Computed properties of PtPd2NiSi3Ge (Pm)

PtPd2NiSi3Ge was modelled from PtPd2NiGe4 (Pm; itself made from NiGe by substitution) by replacing 75% of the Ge by Si in an ordered pattern.

How was it computed?
Quantum ESPRESSO relaxed the cell in PBEsol, with GBRV 1.5 ultrasoft PBEsol pseudopotentials, cutoffs of 45 Ry for the orbitals and 360 Ry for the density, and Gaussian smearing of 0.1 eV. A copy was also relaxed with the machine-learned potential PET-OMat-S.

Computing times, on virtual CPUs of a shared server
Method | k-points | One run
PBEsol (Quantum ESPRESSO) | 7×10×6 | 2.5 min on 8 CPUs
LAK (VASP) | 7×10×6 | not given
PET-OMat-S | n/a | under 1 s on 1 CPU
One run is the wall time to compute the 8-atom cell from scratch, at fixed geometry with those k-points, plus any analysis of its bands, orbitals and charges, which differs between methods.

The density of states is a broadened average over interpolated bands, and can be 20% or more from the value at the Fermi level itself. The properties listed below are for a state with no moment on Ni.

Where are the atoms?
data_PtPd2NiSi3Ge
_symmetry_space_group_name_H-M 'Pm'
_symmetry_Int_Tables_number 6
_cell_length_a 5.5
_cell_length_b 3.495
_cell_length_c 5.948
_cell_angle_alpha 90
_cell_angle_beta 90.21
_cell_angle_gamma 90
loop_
_atom_site_label
_atom_site_fract_x
_atom_site_fract_y
_atom_site_fract_z
Ni1 0.9876 0.5 0.188
Si1 0.6918 0 0.0883
Si2 0.31 0.5 0.9288
Ge1 0.1686 0 0.4027
Si3 0.8302 0.5 0.5735
Pd1 0.5052 0 0.6949
Pd2 0.5033 0.5 0.3043
Pt1 0.0033 0 0.8196

What is known of its stability?
At 0 K, PET-OMat-S finds no imaginary vibration in a supercell of 64 atoms.

What does the calculation predict?
Formation energy (eV/atom): PBEsol gives −0.590, PET-OMat-S gives −0.504
Volume per atom (Å³): PBEsol gives 14.29, PET-OMat-S gives 14.82
Bulk modulus (GPa): PET-OMat-S gives 146
Density of states within 0.4 eV of E_F (states/eV per atom): PBEsol gives 0.27

It has no band gap in PBEsol.